Relaxed structures: CaCu6As2

One point defect at a time was put into CaCu6As2: Cu vacancy (14-fold site); Cu-on-As antisite; B interstitial. The perfect cell has 36 atoms. Its lattice was held, and the atoms relaxed.

A neutral Cu vacancy (14-fold site) in CaCu6As2 (P4/mmm), 36-atom cell, relaxed in r2SCAN:
{"group": "I4/mmm", "cell": {"a": 7.857, "c": 17.658}, "sites": [["As", "4e", 0, 0, 0.1646], ["As", "4e", 0, 0, 0.34], ["As", "8g", 0, 0.5, 0.1684], ["Ca", "8f", 0.25, 0.25, 0.25], ["Cu", "2a", 0, 0, 0], ["Cu", "4c", 0, 0.5, 0], ["Cu", "8h", 0.2433, 0.2433, 0], ["Cu", "16n", 0, 0.2469, 0.4177], ["Cu", "16n", 0, 0.2529, 0.089]]}

A neutral Cu vacancy (14-fold site) in CaCu6As2 (P4/mmm), 36-atom cell, relaxed in PBEsol:
{"group": "I4/mmm", "cell": {"a": 7.764, "c": 17.568}, "sites": [["As", "4e", 0, 0, 0.17], ["As", "4e", 0, 0, 0.3369], ["As", "8g", 0, 0.5, 0.1704], ["Ca", "8f", 0.25, 0.25, 0.25], ["Cu", "2a", 0, 0, 0], ["Cu", "4c", 0, 0.5, 0], ["Cu", "8h", 0.2428, 0.2428, 0], ["Cu", "16n", 0, 0.2468, 0.4163], ["Cu", "16n", 0, 0.2512, 0.0909]]}

A neutral Cu-on-As antisite in CaCu6As2 (P4/mmm), 36-atom cell, relaxed in r2SCAN:
{"group": "I4mm", "cell": {"a": 7.857, "c": 17.658}, "sites": [["As", "2a", 0, 0, 0.1871], ["As", "2a", 0, 0, 0.668], ["As", "2a", 0, 0, 0.8362], ["As", "4b", 0, 0.5, 0.1607], ["As", "4b", 0, 0.5, 0.3335], ["Ca", "8c", 0.244, 0.244, 0.7475], ["Cu", "2a", 0, 0, 0.3244], ["Cu", "2a", 0, 0, 0.4949], ["Cu", "2a", 0, 0, 0.9976], ["Cu", "4b", 0, 0.5, 0.0031], ["Cu", "8c", 0.248, 0.248, 0.0003], ["Cu", "8d", 0, 0.238, 0.0911], ["Cu", "8d", 0, 0.2445, 0.5859], ["Cu", "8d", 0, 0.2468, 0.4117], ["Cu", "8d", 0, 0.253, 0.9127]]}

A neutral Cu-on-As antisite in CaCu6As2 (P4/mmm), 36-atom cell, relaxed in PBEsol:
{"group": "I4mm", "cell": {"a": 7.764, "c": 17.568}, "sites": [["As", "2a", 0, 0, 0.1844], ["As", "2a", 0, 0, 0.6706], ["As", "2a", 0, 0, 0.8331], ["As", "4b", 0, 0.5, 0.1664], ["As", "4b", 0, 0.5, 0.3301], ["Ca", "8c", 0.2454, 0.2454, 0.7479], ["Cu", "2a", 0, 0, 0.3209], ["Cu", "2a", 0, 0, 0.4964], ["Cu", "2a", 0, 0, 0.9984], ["Cu", "4b", 0, 0.5, 0.0022], ["Cu", "8c", 0.2486, 0.2486, 0.0003], ["Cu", "8d", 0, 0.2414, 0.0925], ["Cu", "8d", 0, 0.2459, 0.4096], ["Cu", "8d", 0, 0.2466, 0.5883], ["Cu", "8d", 0, 0.2527, 0.9111]]}

A neutral B interstitial in CaCu6As2 (P4/mmm), 36-atom cell, relaxed in r2SCAN:
37
Lattice="0 7.8571 0 -7.8571 0 0 3.9285 3.9285 8.829" pbc="T T T"
Ca -3.898 3.88 0.001
Ca -7.853 7.834 0.001
As -6.038 2.065 1.393
As -1.811 5.695 1.393
As -1.968 1.908 1.48
As -5.665 6.068 1.603
Cu -4.06 1.647 2.69
B -4.354 7.379 2.665
Cu -2.229 7.673 2.69
Cu -5.804 3.966 2.812
Cu 0.09 5.929 2.812
Cu -0.062 2.016 2.974
Cu -1.859 3.813 2.974
Cu -3.657 5.528 3.028
Cu -6.205 8.076 3.028
Cu -3.91 3.605 4.413
Cu 0.145 4.021 4.444
Cu -5.8 5.933 4.365
Cu -0.271 7.823 4.413
Cu -2.109 9.623 4.391
Cu 1.959 2.112 4.49
Cu -1.763 5.835 4.49
Cu -3.945 7.787 4.566
Cu -1.926 3.792 5.874
Cu -3.833 5.701 5.901
Cu 1.826 7.9 5.901
Cu -0.083 9.806 5.874
Cu 2.07 4.024 6.022
Cu 0.148 5.945 6.022
Cu -2.023 7.79 6.118
Cu -3.943 9.71 6.118
As -1.872 5.758 7.301
As 1.882 9.861 7.301
As 2.1 5.975 7.389
As -1.948 9.785 7.417
Ca 0.068 3.944 8.695
Ca -3.901 7.831 8.707

A neutral B interstitial in CaCu6As2 (P4/mmm), 36-atom cell, relaxed in PBEsol:
37
Lattice="0 7.7638 0 -7.7638 0 0 3.8819 3.8819 8.784" pbc="T T T"
As -5.945 2.005 1.315
As -1.825 5.648 1.315
As -1.925 1.905 1.408
As -5.619 5.974 1.564
B -4.266 7.328 2.616
Cu -3.989 1.674 2.668
Cu -2.155 7.604 2.668
Cu -5.749 3.881 2.774
Cu 0.052 5.844 2.774
Cu -0.047 1.996 2.917
Cu -1.833 3.783 2.917
Cu -3.637 5.455 2.959
Cu -6.138 7.956 2.959
Cu -5.746 5.847 4.334
Cu -3.862 3.589 4.405
Cu 0.128 3.957 4.421
Cu -0.24 7.731 4.405
Cu -2.058 9.535 4.374
Cu 1.948 2.045 4.469
Cu -1.784 5.778 4.469
Cu -3.895 7.698 4.527
Cu -1.903 3.762 5.892
Cu -3.82 5.657 5.917
Cu 1.828 7.774 5.917
Cu -0.067 9.691 5.892
Cu 2.026 3.955 6.012
Cu 0.125 5.855 6.012
Cu -1.992 7.722 6.106
Cu -3.871 9.601 6.106
As -1.873 5.71 7.311
As 1.88 9.72 7.311
As 2.048 5.877 7.422
As -1.906 9.688 7.453
Ca 0.063 3.892 8.66
Ca -3.846 7.747 8.671
Ca 0.019 7.713 8.78
Ca -3.88 11.612 8.78
